Relaxed structures: Hg2Ge2PAs3

In Hg2Ge2PAs3, every Hg atom was replaced by Zn or Cd. Each began in the structure of Hg2Ge2PAs3, and the atoms and the lattice relaxed within its symmetry.

Zn2Ge2PAs3 (C2), relaxed in r2SCAN (VASP):
{"group": "C2", "cell": {"a": 7.945, "b": 11.075, "c": 7.947, "beta": 90.21}, "sites": [["As", "4c", 0.0004, 0.8677, 0.7508], ["As", "4c", 0.2492, 0.6181, 0.0001], ["As", "4c", 0.2499, 0.118, 0.4989], ["Ge", "2a", 0, 0.9939, 0], ["Ge", "2b", 0, 0.4894, 0.5], ["Ge", "4c", 0.2471, 0.2444, 0.7494], ["P", "4c", 0.0051, 0.3681, 0.7459], ["Zn", "2a", 0, 0.4853, 0], ["Zn", "2b", 0, 0.9925, 0.5], ["Zn", "4c", 0.241, 0.2473, 0.2486]]}

Zn2Ge2PAs3 (C2), relaxed in PBEsol (VASP):
{"group": "C2", "cell": {"a": 7.925, "b": 11.062, "c": 7.928, "beta": 90.23}, "sites": [["As", "4c", 0.0017, 0.8678, 0.7498], ["As", "4c", 0.2476, 0.618, 0.9985], ["As", "4c", 0.249, 0.1181, 0.498], ["Ge", "2a", 0, 0.9941, 0], ["Ge", "2b", 0, 0.4892, 0.5], ["Ge", "4c", 0.2472, 0.2444, 0.7498], ["P", "4c", 0.0045, 0.368, 0.7469], ["Zn", "2a", 0, 0.4845, 0], ["Zn", "2b", 0, 0.9926, 0.5], ["Zn", "4c", 0.2405, 0.2475, 0.2489]]}

Cd2Ge2PAs3 (C2), relaxed in r2SCAN (VASP):
{"group": "C2", "cell": {"a": 8.386, "b": 11.174, "c": 8.387, "beta": 90.4}, "sites": [["As", "4c", 0.0134, 0.1312, 0.7352], ["As", "4c", 0.2358, 0.8817, 0.9874], ["As", "4c", 0.2368, 0.3823, 0.4857], ["Cd", "2a", 0, 0.256, 0], ["Cd", "2b", 0, 0.7498, 0.5], ["Cd", "4c", 0.2406, 0.5114, 0.7492], ["Ge", "2a", 0, 0.7529, 0], ["Ge", "2b", 0, 0.2577, 0.5], ["Ge", "4c", 0.2471, 0.5085, 0.2485], ["P", "4c", 0.0198, 0.6326, 0.2316]]}

Cd2Ge2PAs3 (C2), relaxed in PBEsol (VASP):
{"group": "C2", "cell": {"a": 8.342, "b": 11.183, "c": 8.342, "beta": 90.43}, "sites": [["As", "4c", 0.0115, 0.8671, 0.2368], ["As", "4c", 0.2374, 0.6179, 0.4894], ["As", "4c", 0.2388, 0.1182, 0.9874], ["Cd", "2a", 0, 0.4851, 0], ["Cd", "2b", 0, 0.9922, 0.5], ["Cd", "4c", 0.2398, 0.2478, 0.2488], ["Ge", "2a", 0, 0.9938, 0], ["Ge", "2b", 0, 0.4889, 0.5], ["Ge", "4c", 0.2471, 0.2445, 0.7485], ["P", "4c", 0.0186, 0.3686, 0.7333]]}

Cd2Ge2PAs3 (C2), held on the lattice of Hg2Ge2PAs3, relaxed in r2SCAN (VASP):
{"group": "C2", "cell": {"a": 8.373, "b": 11.257, "c": 8.372, "beta": 90.3}, "sites": [["As", "4c", 0.0134, 0.1312, 0.7354], ["As", "4c", 0.2358, 0.8818, 0.9875], ["As", "4c", 0.2369, 0.3823, 0.4856], ["Cd", "2a", 0, 0.2562, 0], ["Cd", "2b", 0, 0.7498, 0.5], ["Cd", "4c", 0.2407, 0.5114, 0.7491], ["Ge", "2a", 0, 0.7529, 0], ["Ge", "2b", 0, 0.2577, 0.5], ["Ge", "4c", 0.2471, 0.5085, 0.2485], ["P", "4c", 0.0196, 0.6325, 0.2317]]}

Cd2Ge2PAs3 (C2), held on the lattice of Hg2Ge2PAs3, relaxed in PBEsol (VASP):
{"group": "C2", "cell": {"a": 8.33, "b": 11.263, "c": 8.328, "beta": 90.31}, "sites": [["As", "4c", 0.0114, 0.8673, 0.237], ["As", "4c", 0.2372, 0.6179, 0.4895], ["As", "4c", 0.239, 0.1181, 0.9873], ["Cd", "2a", 0, 0.485, 0], ["Cd", "2b", 0, 0.9926, 0.5], ["Cd", "4c", 0.24, 0.2477, 0.2487], ["Ge", "2a", 0, 0.9939, 0], ["Ge", "2b", 0, 0.4888, 0.5], ["Ge", "4c", 0.2473, 0.2445, 0.7484], ["P", "4c", 0.0184, 0.3684, 0.7333]]}
